Crystal record: CsZnMnF6 (Imma)

The starting structure is that of CsZnNiF6 (Imma), with Ni replaced by Mn.

VASP relaxed the atoms and the lattice in PBE+U, with PBE PAW potentials (F, Mn_pv, Zn, Cs_sv), a 520 eV cutoff, Gaussian smearing of 0.05 eV, U = 3.9 eV on Mn d and 4×4×4 k-points along the computed cell's own vectors. r2SCAN was run once at that geometry, with no U, from the same starting spins. The spins are collinear and spin–orbit coupling is left out, so no moment has an orbital part. An atom's moment is the part within a sphere round it, so the atoms' moments needn't add up to the cell's. In a test, such moments on V to Ni lay typically 0.2 to 0.4 μB from measured ordered moments. In a test, a search of spin orders like the one below ended with antiparallel spins for three in four known antiferromagnets, and with parallel ones for seven in eight ferromagnets.

Computing times, on virtual CPUs of a shared server
Method | k-points | Work | Runs | Total CPU time
PBE+U (VASP) | 4×4×4 | 1 cell of 18 atoms, relaxed | 5 | 2.7 h
r2SCAN (VASP) | 4×4×4 | 1 cell of 18 atoms, fixed geometry | 1 | 2.2 h
A total includes any relaxation, mostly from another method's geometry, and further runs for band edges, spin states, other properties or references, whose cells and meshes can differ.

The PBE+U formation energy is against the pure elements, each relaxed by the same method but with no U on Mn. It includes the fitted corrections of Wang et al. (2021) that the Materials Project uses: −0.462 eV for each F and −1.668 eV for each Mn. In a test on known compounds, such values lay typically 0.05 eV per atom from measured enthalpies, and over 0.18 in one case of ten. It doesn't show whether the crystal is stable against other compounds.

Net spin moment of the 18-atom cell: PBE+U gives 0.00 μB, r2SCAN gives 0.00 μB
Formation energy: PBE+U gives −2.849 eV/atom
Volume: PBE+U gives 16.58 Å³ per atom

In PBE+U the state given has antiparallel spins that cancel, and a gap at the computed k-points. Its spins started with sizes of 5 μB on Mn. The crystal was first relaxed from a start with parallel spins, and one other pattern of signs was then tried at that geometry. That lay 18 meV per atom of Mn below the first state, so it was relaxed in its turn and is the one given. The first had parallel spins, with a net moment of 8.00 μB for this cell. An order that wasn't tried may lie lower. The relaxation kept the symmetry of the atoms and their starting spins. Any distortions of under 0.02 Å were then averaged out.

The crystal is orthorhombic (Imma). Its 18-atom cell in extended XYZ format, in Å:
18
Lattice="-3.6502 3.9101 5.2259 3.6502 -3.9101 5.2259 3.6502 3.9101 -5.2259" pbc="T T T"
F 0 5.865 0.767
F 3.65 1.955 1.834
F 2.283 3.487 3.969
F 1.367 4.333 -1.257
F -2.283 3.487 3.969
F 2.283 0.423 3.969
F 3.65 -1.955 4.459
F 0 1.955 3.392
F 1.367 0.423 1.257
F 2.283 -0.423 6.483
F 5.933 0.423 1.257
F 1.367 3.487 1.257
Mn 0 3.91 0
Mn 0 0 0
Zn -1.825 1.955 2.613
Zn 1.825 1.955 2.613
Cs 0 1.955 6.507
Cs 3.65 1.955 -1.281

Spin moments in μB, in the same order of atoms:
PBE+U: 0.00 0.00 0.01 −0.01 0.01 −0.01 0.00 0.00 0.01 −0.01 0.01 −0.01 3.83 −3.83 0.00 0.00 0.00 0.00
r2SCAN: 0.00 0.00 −0.01 0.01 −0.01 0.01 0.00 0.00 −0.01 0.01 −0.01 0.01 3.74 −3.74 0.00 0.00 0.00 0.00